Relaxed structures: Bi5SbSe3Te6

Sheets with different numbers of (001) layers were taken from layered Bi5SbSe3Te6, stacked as in the bulk. Indices refer to the conventional cell of the ordered crystal (Cm). Each sheet stands free in vacuum, and its atoms and in-plane lattice relaxed.

Bi5SbSe3Te6 (Cm), relaxed in rVV10:
{"group": "Cm", "cell": {"a": 22.771, "b": 4.383, "c": 11.413, "beta": 116.47}, "sites": [["Bi", "2a", 0.0656, 0, 0.8071], ["Bi", "2a", 0.093, 0.5, 0.1923], ["Bi", "2a", 0.2368, 0.5, 0.8096], ["Bi", "2a", 0.2698, 0, 0.1994], ["Bi", "2a", 0.4319, 0.5, 0.1834], ["Sb", "2a", 0.4041, 0, 0.8151], ["Se", "2a", 0.0177, 0.5, 0.341], ["Se", "2a", 0.3342, 0, 0.001], ["Se", "2a", 0.4996, 0.5, 0.9991], ["Te", "2a", 0.14, 0, 0.6352], ["Te", "2a", 0.1671, 0.5, 0.0036], ["Te", "2a", 0.191, 0, 0.3646], ["Te", "2a", 0.3139, 0.5, 0.6434], ["Te", "2a", 0.3652, 0.5, 0.3685], ["Te", "2a", 0.4701, 0, 0.6366]]}

A sheet of Bi5SbSe3Te6 (Cm), 1 layer, relaxed in r2SCAN+D3(BJ):
15
Lattice="11.3152 -0.0024 0 -0.8091 4.2043 0 0 0 20.4933" pbc="T T F"
Te 9.822 1.89 6.542
Te 2.306 0.444 6.627
Te 5.625 3.263 6.582
Bi 4.79 0.922 8.342
Sb 0.781 2.33 8.339
Bi 8.132 3.745 8.267
Se 0.004 0.001 10.184
Te 7.269 1.399 10.257
Se 3.242 2.804 10.252
Bi 2.397 0.461 12.074
Bi 9.814 1.889 12.141
Bi 5.599 3.258 12.304
Se 0.873 2.348 13.61
Te 8.16 3.75 13.897
Te 4.728 0.91 14

A sheet of Bi5SbSe3Te6 (Cm), 1 layer, relaxed in rVV10:
15
Lattice="11.4994 -0.0036 0 -0.8227 4.2748 0 0 0 20.4933" pbc="T T F"
Te 9.984 1.921 6.472
Te 5.714 3.316 6.509
Te 2.345 0.451 6.563
Bi 8.263 3.807 8.221
Bi 4.869 0.937 8.302
Sb 0.8 2.371 8.317
Se 0.001 0 10.187
Se 3.29 2.85 10.248
Te 7.389 1.422 10.256
Bi 2.435 0.469 12.113
Bi 9.971 1.919 12.182
Bi 5.693 3.312 12.335
Se 0.887 2.387 13.685
Te 8.288 3.812 13.966
Te 4.806 0.925 14.062

A sheet of Bi5SbSe3Te6 (Cm), 2 layers, relaxed in r2SCAN+D3(BJ):
30
Lattice="11.3281 -0.0033 0 -0.8103 4.2106 0 0 0 30.7131" pbc="T T F"
Te 9.834 1.893 6.489
Te 5.618 3.264 6.546
Te 2.301 0.443 6.601
Bi 8.144 3.751 8.209
Bi 4.789 0.922 8.304
Sb 0.773 2.332 8.307
Se 10.503 4.204 10.149
Te 7.293 1.403 10.199
Se 3.216 2.802 10.207
Bi 2.382 0.458 12.035
Bi 9.821 1.89 12.107
Bi 5.6 3.261 12.206
Se 0.869 2.351 13.595
Te 8.136 3.749 13.849
Te 4.742 0.913 13.905
Te 0.034 0.007 16.833
Te 3.361 2.83 16.845
Te 7.196 1.385 16.892
Bi 2.499 0.481 18.569
Bi 9.694 1.866 18.588
Sb 5.669 3.274 18.618
Se 4.905 0.944 20.451
Te 0.822 2.341 20.537
Se 8.138 3.749 20.498
Bi 7.291 1.403 22.326
Bi 3.385 2.835 22.406
Bi 10.485 4.201 22.576
Se 5.767 3.293 23.859
Te 2.541 0.489 24.156
Te 9.614 1.85 24.267

A sheet of Bi5SbSe3Te6 (Cm), 2 layers, relaxed in rVV10:
30
Lattice="11.5435 -0.004 0 -0.826 4.292 0 0 0 30.7131" pbc="T T F"
Te 10.032 1.931 6.465
Te 5.722 3.327 6.528
Te 2.35 0.452 6.593
Bi 8.306 3.824 8.201
Bi 4.884 0.94 8.313
Sb 0.797 2.379 8.333
Te 7.446 1.433 10.235
Se 10.701 4.285 10.203
Se 3.265 2.854 10.255
Bi 2.423 0.466 12.123
Bi 10.012 1.927 12.193
Bi 5.713 3.325 12.259
Se 0.883 2.395 13.732
Te 4.847 0.933 13.996
Te 8.282 3.819 13.961
Te 0.043 0.008 16.71
Te 3.401 2.88 16.739
Te 7.342 1.413 16.781
Bi 2.538 0.488 18.497
Bi 9.883 1.902 18.501
Sb 5.777 3.337 18.546
Se 4.998 0.962 20.409
Se 8.287 3.82 20.443
Te 0.832 2.386 20.499
Bi 7.425 1.429 22.312
Bi 3.445 2.888 22.401
Bi 10.68 4.281 22.568
Se 5.876 3.356 23.879
Te 2.583 0.497 24.174
Te 9.79 1.884 24.28
